Relaxed structures: Ca2Pd3Ga

In Ca2Pd3Ga, every Pd atom was replaced by Ni, Cu, Ag or Au. Each began in the structure of Ca2Pd3Ga, and the atoms and the lattice relaxed within its symmetry.

Ca2Pd3Ga (R-3m), relaxed in PBEsol (our DFT code):
{"group": "R-3m", "cell": {"a": 5.575, "c": 12.241}, "sites": [["Ca", "6c", 0, 0, 0.3728], ["Ga", "3a", 0, 0, 0], ["Pd", "9d", 0, 0.5, 0.5]]}

Ca2Pd3Ga (R-3m), relaxed in LDA (VASP):
{"group": "R-3m", "cell": {"a": 5.513, "c": 12.099}, "sites": [["Ca", "6c", 0, 0, 0.3731], ["Ga", "3a", 0, 0, 0], ["Pd", "9d", 0, 0.5, 0.5]]}

Ca2Pd3Ga (R-3m), relaxed in BEEF-vdW (VASP):
{"group": "R-3m", "cell": {"a": 5.735, "c": 12.508}, "sites": [["Ca", "6c", 0, 0, 0.3715], ["Ga", "3a", 0, 0, 0], ["Pd", "9d", 0, 0.5, 0.5]]}

Ca2Pd3Ga (R-3m), relaxed in r2SCAN+rVV10 (our DFT code):
{"group": "R-3m", "cell": {"a": 5.598, "c": 12.261}, "sites": [["Ca", "6c", 0, 0, 0.3723], ["Ga", "3a", 0, 0, 0], ["Pd", "9d", 0, 0.5, 0.5]]}

Ca2Pd3Ga (R-3m), relaxed in HSE06 (our DFT code):
{"group": "R-3m", "cell": {"a": 5.69, "c": 12.227}, "sites": [["Ca", "6c", 0, 0, 0.3708], ["Ga", "3a", 0, 0, 0], ["Pd", "9d", 0, 0.5, 0.5]]}

Ca2Ni3Ga (R-3m), relaxed in PBEsol (our DFT code):
{"group": "R-3m", "cell": {"a": 5.217, "c": 12.008}, "sites": [["Ca", "6c", 0, 0, 0.3754], ["Ga", "3a", 0, 0, 0], ["Ni", "9d", 0, 0.5, 0.5]]}

Ca2Ni3Ga (R-3m), relaxed in LDA (VASP):
{"group": "R-3m", "cell": {"a": 5.155, "c": 11.812}, "sites": [["Ca", "6c", 0, 0, 0.3753], ["Ga", "3a", 0, 0, 0], ["Ni", "9d", 0, 0.5, 0.5]]}

Ca2Ni3Ga (R-3m), relaxed in BEEF-vdW (VASP):
{"group": "R-3m", "cell": {"a": 5.348, "c": 12.258}, "sites": [["Ca", "6c", 0, 0, 0.3744], ["Ga", "3a", 0, 0, 0], ["Ni", "9d", 0, 0.5, 0.5]]}

Ca2Ni3Ga (R-3m), relaxed in r2SCAN+rVV10 (our DFT code):
{"group": "R-3m", "cell": {"a": 5.236, "c": 12.028}, "sites": [["Ca", "6c", 0, 0, 0.3752], ["Ga", "3a", 0, 0, 0], ["Ni", "9d", 0, 0.5, 0.5]]}

Ca2Ni3Ga (R-3m), relaxed in HSE06 (our DFT code):
{"group": "R-3m", "cell": {"a": 5.344, "c": 11.891}, "sites": [["Ca", "6c", 0, 0, 0.3725], ["Ga", "3a", 0, 0, 0], ["Ni", "9d", 0, 0.5, 0.5]]}

Ca2Cu3Ga (R-3m), relaxed in PBEsol (our DFT code):
{"group": "R-3m", "cell": {"a": 5.302, "c": 12.784}, "sites": [["Ca", "6c", 0, 0, 0.3755], ["Cu", "9d", 0, 0.5, 0.5], ["Ga", "3a", 0, 0, 0]]}

Ca2Cu3Ga (R-3m), relaxed in LDA (VASP):
{"group": "R-3m", "cell": {"a": 5.233, "c": 12.587}, "sites": [["Ca", "6c", 0, 0, 0.3756], ["Cu", "9d", 0, 0.5, 0.5], ["Ga", "3a", 0, 0, 0]]}

Ca2Cu3Ga (R-3m), relaxed in BEEF-vdW (VASP):
{"group": "R-3m", "cell": {"a": 5.46, "c": 13.171}, "sites": [["Ca", "6c", 0, 0, 0.3748], ["Cu", "9d", 0, 0.5, 0.5], ["Ga", "3a", 0, 0, 0]]}

Ca2Cu3Ga (R-3m), relaxed in r2SCAN+rVV10 (our DFT code):
{"group": "R-3m", "cell": {"a": 5.32, "c": 12.841}, "sites": [["Ca", "6c", 0, 0, 0.3755], ["Cu", "9d", 0, 0.5, 0.5], ["Ga", "3a", 0, 0, 0]]}

Ca2Cu3Ga (R-3m), relaxed in HSE06 (our DFT code):
{"group": "R-3m", "cell": {"a": 5.433, "c": 13.176}, "sites": [["Ca", "6c", 0, 0, 0.3748], ["Cu", "9d", 0, 0.5, 0.5], ["Ga", "3a", 0, 0, 0]]}

Ca2Ag3Ga (R-3m), relaxed in PBEsol (our DFT code):
{"group": "R-3m", "cell": {"a": 5.669, "c": 13.418}, "sites": [["Ag", "9d", 0, 0.5, 0.5], ["Ca", "6c", 0, 0, 0.3738], ["Ga", "3a", 0, 0, 0]]}

Ca2Ag3Ga (R-3m), relaxed in LDA (VASP):
{"group": "R-3m", "cell": {"a": 5.589, "c": 13.206}, "sites": [["Ag", "9d", 0, 0.5, 0.5], ["Ca", "6c", 0, 0, 0.374], ["Ga", "3a", 0, 0, 0]]}

Ca2Ag3Ga (R-3m), relaxed in BEEF-vdW (VASP):
{"group": "R-3m", "cell": {"a": 5.851, "c": 13.946}, "sites": [["Ag", "9d", 0, 0.5, 0.5], ["Ca", "6c", 0, 0, 0.3731], ["Ga", "3a", 0, 0, 0]]}

Ca2Ag3Ga (R-3m), relaxed in r2SCAN+rVV10 (our DFT code):
{"group": "R-3m", "cell": {"a": 5.681, "c": 13.547}, "sites": [["Ag", "9d", 0, 0.5, 0.5], ["Ca", "6c", 0, 0, 0.3736], ["Ga", "3a", 0, 0, 0]]}

Ca2Ag3Ga (R-3m), relaxed in HSE06 (our DFT code):
{"group": "R-3m", "cell": {"a": 5.772, "c": 13.829}, "sites": [["Ag", "9d", 0, 0.5, 0.5], ["Ca", "6c", 0, 0, 0.3733], ["Ga", "3a", 0, 0, 0]]}

Ca2Au3Ga (R-3m), relaxed in PBEsol (our DFT code):
{"group": "R-3m", "cell": {"a": 5.675, "c": 13.007}, "sites": [["Au", "9d", 0, 0.5, 0.5], ["Ca", "6c", 0, 0, 0.374], ["Ga", "3a", 0, 0, 0]]}

Ca2Au3Ga (R-3m), relaxed in LDA (VASP):
{"group": "R-3m", "cell": {"a": 5.62, "c": 12.845}, "sites": [["Au", "9d", 0, 0.5, 0.5], ["Ca", "6c", 0, 0, 0.3743], ["Ga", "3a", 0, 0, 0]]}

Ca2Au3Ga (R-3m), relaxed in BEEF-vdW (VASP):
{"group": "R-3m", "cell": {"a": 5.902, "c": 13.216}, "sites": [["Au", "9d", 0, 0.5, 0.5], ["Ca", "6c", 0, 0, 0.3721], ["Ga", "3a", 0, 0, 0]]}

Ca2Au3Ga (R-3m), relaxed in r2SCAN+rVV10 (our DFT code):
{"group": "R-3m", "cell": {"a": 5.702, "c": 12.988}, "sites": [["Au", "9d", 0, 0.5, 0.5], ["Ca", "6c", 0, 0, 0.3738], ["Ga", "3a", 0, 0, 0]]}

Ca2Au3Ga (R-3m), relaxed in HSE06 (our DFT code):
{"group": "R-3m", "cell": {"a": 5.785, "c": 13.053}, "sites": [["Au", "9d", 0, 0.5, 0.5], ["Ca", "6c", 0, 0, 0.3733], ["Ga", "3a", 0, 0, 0]]}

Ca2Au3Ga (R-3m), held on the lattice of Ca2Pd3Ga, relaxed in r2SCAN (our DFT code):
{"group": "R-3m", "cell": {"a": 5.626, "c": 12.306}, "sites": [["Au", "9d", 0, 0.5, 0.5], ["Ca", "6c", 0, 0, 0.3745], ["Ga", "3a", 0, 0, 0]]}

Ca2Au3Ga (R-3m), held on the lattice of Ca2Pd3Ga, relaxed in PBEsol (our DFT code):
{"group": "R-3m", "cell": {"a": 5.575, "c": 12.241}, "sites": [["Au", "9d", 0, 0.5, 0.5], ["Ca", "6c", 0, 0, 0.3749], ["Ga", "3a", 0, 0, 0]]}

Ca2Au3Ga (R-3m), held on the lattice of Ca2Pd3Ga, relaxed in LDA (VASP):
{"group": "R-3m", "cell": {"a": 5.513, "c": 12.099}, "sites": [["Au", "9d", 0, 0.5, 0.5], ["Ca", "6c", 0, 0, 0.3754], ["Ga", "3a", 0, 0, 0]]}

Ca2Au3Ga (R-3m), held on the lattice of Ca2Pd3Ga, relaxed in BEEF-vdW (VASP):
{"group": "R-3m", "cell": {"a": 5.735, "c": 12.508}, "sites": [["Au", "9d", 0, 0.5, 0.5], ["Ca", "6c", 0, 0, 0.3737], ["Ga", "3a", 0, 0, 0]]}

Ca2Au3Ga (R-3m), held on the lattice of Ca2Pd3Ga, relaxed in r2SCAN+rVV10 (our DFT code):
{"group": "R-3m", "cell": {"a": 5.597, "c": 12.262}, "sites": [["Au", "9d", 0, 0.5, 0.5], ["Ca", "6c", 0, 0, 0.3748], ["Ga", "3a", 0, 0, 0]]}

Ca2Au3Ga (R-3m), held on the lattice of Ca2Pd3Ga, relaxed in HSE06 (our DFT code):
{"group": "R-3m", "cell": {"a": 5.69, "c": 12.229}, "sites": [["Au", "9d", 0, 0.5, 0.5], ["Ca", "6c", 0, 0, 0.3741], ["Ga", "3a", 0, 0, 0]]}
